Relaxed structures: Nb5Se4

Films of Nb5Se4 with (110) faces were cut to different thicknesses. Each has the bulk's composition, and bare surfaces. The in-plane lattice was held at the bulk's, and all atoms relaxed.

The (110) surface of Nb5Se4 (I4/m), 7.0 Å film, relaxed in r2SCAN:
9
Lattice="3.4541 0 0 -1.727 7.0288 0 0 0 17.7376" pbc="T T F"
Se 0 5.572 6.476
Nb 0 0.511 6.852
Se 1.727 2.505 7.172
Nb 1.727 4.788 8.498
Nb 1.727 0 8.869
Nb 0 2.241 9.24
Se 0 4.524 10.566
Nb 1.727 6.517 10.886
Se 1.727 1.457 11.261

The (110) surface of Nb5Se4 (I4/m), 7.0 Å film, relaxed in PBEsol:
9
Lattice="3.4037 0 0 -1.7019 6.9703 0 0 0 17.7376" pbc="T T F"
Se 0 5.497 6.507
Nb 0 0.498 6.839
Se 1.702 2.482 7.186
Nb 1.702 4.726 8.502
Nb 1.702 0 8.869
Nb 0 2.244 9.235
Se 0 4.488 10.552
Nb 1.702 6.473 10.899
Se 1.702 1.473 11.23

The (110) surface of Nb5Se4 (I4/m), 13.9 Å film, relaxed in r2SCAN:
18
Lattice="3.4541 0 0 -1.727 7.0288 0 0 0 24.7078" pbc="T T F"
Se 0 5.682 6.436
Nb 0 0.641 6.919
Se 1.727 2.61 6.957
Nb 1.727 4.807 8.355
Nb 0 7 8.922
Nb 0 2.276 9.108
Se 0 4.662 10.392
Se 1.727 1.621 11.139
Nb 1.727 6.629 11.198
Nb 1.727 0.4 13.51
Se 1.727 5.408 13.569
Se 0 2.367 14.315
Nb 0 4.753 15.599
Nb 0 0.029 15.786
Nb 1.727 2.222 16.353
Se 1.727 4.419 17.751
Nb 0 6.388 17.789
Se 0 1.347 18.272

The (110) surface of Nb5Se4 (I4/m), 13.9 Å film, relaxed in PBEsol:
18
Lattice="3.4037 0 0 -1.7019 6.9703 0 0 0 24.7078" pbc="T T F"
Se 0 5.572 6.494
Nb 0 0.588 6.942
Se 1.702 2.548 7.057
Nb 1.702 4.732 8.408
Nb 0 6.917 8.947
Nb 0 2.242 9.183
Se 0 4.594 10.441
Se 1.702 1.595 11.159
Nb 1.702 6.538 11.192
Nb 1.702 0.433 13.515
Se 1.702 5.375 13.549
Se 0 2.377 14.267
Nb 0 4.728 15.525
Nb 0 0.053 15.761
Nb 1.702 2.239 16.3
Se 1.702 4.422 17.65
Nb 0 6.382 17.766
Se 0 1.398 18.214

The (110) surface of Nb5Se4 (I4/m), 20.9 Å film, relaxed in r2SCAN:
27
Lattice="3.4541 0 0 -1.727 7.0288 0 0 0 31.6781" pbc="T T F"
Se 0 5.716 6.417
Nb 0 0.679 6.898
Se 1.727 2.646 6.932
Nb 1.727 4.847 8.332
Nb 0 7.025 8.903
Nb 0 2.297 9.091
Se 0 4.678 10.373
Se 1.727 1.635 11.129
Nb 1.727 6.635 11.151
Se 1.727 5.46 13.475
Nb 1.727 0.471 13.554
Se 0 2.386 14.263
Nb 0 4.757 15.376
Nb 0 0 15.839
Nb 1.727 2.271 16.302
Se 1.727 4.643 17.415
Nb 0 6.558 18.124
Se 0 1.569 18.203
Nb 0 0.394 20.527
Se 0 5.394 20.549
Se 1.727 2.35 21.305
Nb 1.727 4.732 22.588
Nb 1.727 0.004 22.775
Nb 0 2.182 23.346
Se 0 4.383 24.746
Nb 1.727 6.35 24.78
Se 1.727 1.313 25.261

The (110) surface of Nb5Se4 (I4/m), 20.9 Å film, relaxed in PBEsol:
27
Lattice="3.4037 0 0 -1.7019 6.9703 0 0 0 31.6781" pbc="T T F"
Se 0 5.591 6.498
Nb 0 0.607 6.947
Se 1.702 2.566 7.068
Nb 1.702 4.754 8.409
Nb 0 6.935 8.952
Nb 0 2.254 9.198
Se 0 4.603 10.444
Se 1.702 1.599 11.178
Nb 1.702 6.537 11.179
Se 1.702 5.401 13.492
Nb 1.702 0.473 13.574
Se 0 2.367 14.265
Nb 0 4.715 15.373
Nb 0 0 15.839
Nb 1.702 2.255 16.305
Se 1.702 4.603 17.413
Nb 0 6.497 18.104
Se 0 1.57 18.186
Nb 0 0.434 20.499
Se 0 5.371 20.5
Se 1.702 2.368 21.234
Nb 1.702 4.716 22.48
Nb 1.702 0.035 22.726
Nb 0 2.216 23.269
Se 0 4.405 24.61
Nb 1.702 6.363 24.731
Se 1.702 1.379 25.18
